Relaxed structures: CdPbS2

In CdPbS2, every Pb atom was replaced by Mg or Sn. Each began in the structure of CdPbS2, and the atoms and the lattice relaxed within its symmetry.

CdPbS2 (P4/mmm), relaxed in PBEsol (GPAW):
{"group": "P4/mmm", "cell": {"a": 4.003, "c": 5.65}, "sites": [["Cd", "1a", 0, 0, 0], ["Pb", "1d", 0.5, 0.5, 0.5], ["S", "1b", 0, 0, 0.5], ["S", "1c", 0.5, 0.5, 0]]}

CdPbS2 (P4/mmm), relaxed in vdW-DF-cx (VASP):
{"group": "P4/mmm", "cell": {"a": 4.026, "c": 5.684}, "sites": [["Cd", "1a", 0, 0, 0], ["Pb", "1d", 0.5, 0.5, 0.5], ["S", "1b", 0, 0, 0.5], ["S", "1c", 0.5, 0.5, 0]]}

CdPbS2 (P4/mmm), relaxed in MS-PBEl (VASP):
{"group": "P4/mmm", "cell": {"a": 4.076, "c": 5.757}, "sites": [["Cd", "1a", 0, 0, 0], ["Pb", "1d", 0.5, 0.5, 0.5], ["S", "1b", 0, 0, 0.5], ["S", "1c", 0.5, 0.5, 0]]}

CdPbS2 (P4/mmm), relaxed in LAK (VASP):
{"group": "P4/mmm", "cell": {"a": 4.139, "c": 5.832}, "sites": [["Cd", "1a", 0, 0, 0], ["Pb", "1d", 0.5, 0.5, 0.5], ["S", "1b", 0, 0, 0.5], ["S", "1c", 0.5, 0.5, 0]]}

CdPbS2 (P4/mmm), relaxed in optB88-vdW (CP2K):
{"group": "P4/mmm", "cell": {"a": 4.11, "c": 5.805}, "sites": [["Cd", "1a", 0, 0, 0], ["Pb", "1d", 0.5, 0.5, 0.5], ["S", "1b", 0, 0, 0.5], ["S", "1c", 0.5, 0.5, 0]]}

MgCdS2 (P4/mmm), relaxed in MS-PBEl (VASP):
{"group": "P4/mmm", "cell": {"a": 3.805, "c": 5.38}, "sites": [["Cd", "1a", 0, 0, 0], ["Mg", "1d", 0.5, 0.5, 0.5], ["S", "1b", 0, 0, 0.5], ["S", "1c", 0.5, 0.5, 0]]}

MgCdS2 (P4/mmm), relaxed in LAK (VASP):
{"group": "P4/mmm", "cell": {"a": 3.822, "c": 5.408}, "sites": [["Cd", "1a", 0, 0, 0], ["Mg", "1d", 0.5, 0.5, 0.5], ["S", "1b", 0, 0, 0.5], ["S", "1c", 0.5, 0.5, 0]]}

MgCdS2 (P4/mmm), relaxed in HSEsol (our DFT code):
{"group": "P4/mmm", "cell": {"a": 3.745, "c": 5.302}, "sites": [["Cd", "1a", 0, 0, 0], ["Mg", "1d", 0.5, 0.5, 0.5], ["S", "1b", 0, 0, 0.5], ["S", "1c", 0.5, 0.5, 0]]}

MgCdS2 (P4/mmm), relaxed in optB88-vdW (CP2K):
{"group": "P4/mmm", "cell": {"a": 3.828, "c": 5.414}, "sites": [["Cd", "1a", 0, 0, 0], ["Mg", "1d", 0.5, 0.5, 0.5], ["S", "1b", 0, 0, 0.5], ["S", "1c", 0.5, 0.5, 0]]}

CdSnS2 (P4/mmm), relaxed in vdW-DF-cx (VASP):
{"group": "P4/mmm", "cell": {"a": 3.956, "c": 5.581}, "sites": [["Cd", "1a", 0, 0, 0], ["S", "1b", 0, 0, 0.5], ["S", "1c", 0.5, 0.5, 0], ["Sn", "1d", 0.5, 0.5, 0.5]]}

CdSnS2 (P4/mmm), relaxed in MS-PBEl (VASP):
{"group": "P4/mmm", "cell": {"a": 4.005, "c": 5.646}, "sites": [["Cd", "1a", 0, 0, 0], ["S", "1b", 0, 0, 0.5], ["S", "1c", 0.5, 0.5, 0], ["Sn", "1d", 0.5, 0.5, 0.5]]}

CdSnS2 (P4/mmm), relaxed in LAK (VASP):
{"group": "P4/mmm", "cell": {"a": 4.065, "c": 5.734}, "sites": [["Cd", "1a", 0, 0, 0], ["S", "1b", 0, 0, 0.5], ["S", "1c", 0.5, 0.5, 0], ["Sn", "1d", 0.5, 0.5, 0.5]]}

CdSnS2 (P4/mmm), relaxed in HSE06 (our DFT code):
{"group": "P4/mmm", "cell": {"a": 3.982, "c": 5.624}, "sites": [["Cd", "1a", 0, 0, 0], ["S", "1b", 0, 0, 0.5], ["S", "1c", 0.5, 0.5, 0], ["Sn", "1d", 0.5, 0.5, 0.5]]}

CdSnS2 (P4/mmm), relaxed in HSEsol (our DFT code):
{"group": "P4/mmm", "cell": {"a": 3.935, "c": 5.553}, "sites": [["Cd", "1a", 0, 0, 0], ["S", "1b", 0, 0, 0.5], ["S", "1c", 0.5, 0.5, 0], ["Sn", "1d", 0.5, 0.5, 0.5]]}

CdSnS2 (P4/mmm), relaxed in optB88-vdW (CP2K):
{"group": "P4/mmm", "cell": {"a": 4.051, "c": 5.719}, "sites": [["Cd", "1a", 0, 0, 0], ["S", "1b", 0, 0, 0.5], ["S", "1c", 0.5, 0.5, 0], ["Sn", "1d", 0.5, 0.5, 0.5]]}

CdSnS2 (P4/mmm), held on the lattice of CdPbS2, relaxed in r2SCAN (our DFT code):
{"group": "P4/mmm", "cell": {"a": 4.054, "c": 5.729}, "sites": [["Cd", "1a", 0, 0, 0], ["S", "1b", 0, 0, 0.5], ["S", "1c", 0.5, 0.5, 0], ["Sn", "1d", 0.5, 0.5, 0.5]]}

CdSnS2 (P4/mmm), held on the lattice of CdPbS2, relaxed in PBEsol (GPAW):
{"group": "P4/mmm", "cell": {"a": 4.003, "c": 5.651}, "sites": [["Cd", "1a", 0, 0, 0], ["S", "1b", 0, 0, 0.5], ["S", "1c", 0.5, 0.5, 0], ["Sn", "1d", 0.5, 0.5, 0.5]]}

CdSnS2 (P4/mmm), held on the lattice of CdPbS2, relaxed in MS-PBEl (VASP):
{"group": "P4/mmm", "cell": {"a": 4.076, "c": 5.758}, "sites": [["Cd", "1a", 0, 0, 0], ["S", "1b", 0, 0, 0.5], ["S", "1c", 0.5, 0.5, 0], ["Sn", "1d", 0.5, 0.5, 0.5]]}

CdSnS2 (P4/mmm), held on the lattice of CdPbS2, relaxed in LAK (VASP):
{"group": "P4/mmm", "cell": {"a": 4.14, "c": 5.832}, "sites": [["Cd", "1a", 0, 0, 0], ["S", "1b", 0, 0, 0.5], ["S", "1c", 0.5, 0.5, 0], ["Sn", "1d", 0.5, 0.5, 0.5]]}

CdSnS2 (P4/mmm), held on the lattice of CdPbS2, relaxed in HSE06 (our DFT code):
{"group": "P4/mmm", "cell": {"a": 4.056, "c": 5.725}, "sites": [["Cd", "1a", 0, 0, 0], ["S", "1b", 0, 0, 0.5], ["S", "1c", 0.5, 0.5, 0], ["Sn", "1d", 0.5, 0.5, 0.5]]}

CdSnS2 (P4/mmm), held on the lattice of CdPbS2, relaxed in HSEsol (our DFT code):
{"group": "P4/mmm", "cell": {"a": 4.007, "c": 5.653}, "sites": [["Cd", "1a", 0, 0, 0], ["S", "1b", 0, 0, 0.5], ["S", "1c", 0.5, 0.5, 0], ["Sn", "1d", 0.5, 0.5, 0.5]]}

CdSnS2 (P4/mmm), held on the lattice of CdPbS2, relaxed in optB88-vdW (CP2K):
{"group": "P4/mmm", "cell": {"a": 4.11, "c": 5.805}, "sites": [["Cd", "1a", 0, 0, 0], ["S", "1b", 0, 0, 0.5], ["S", "1c", 0.5, 0.5, 0], ["Sn", "1d", 0.5, 0.5, 0.5]]}
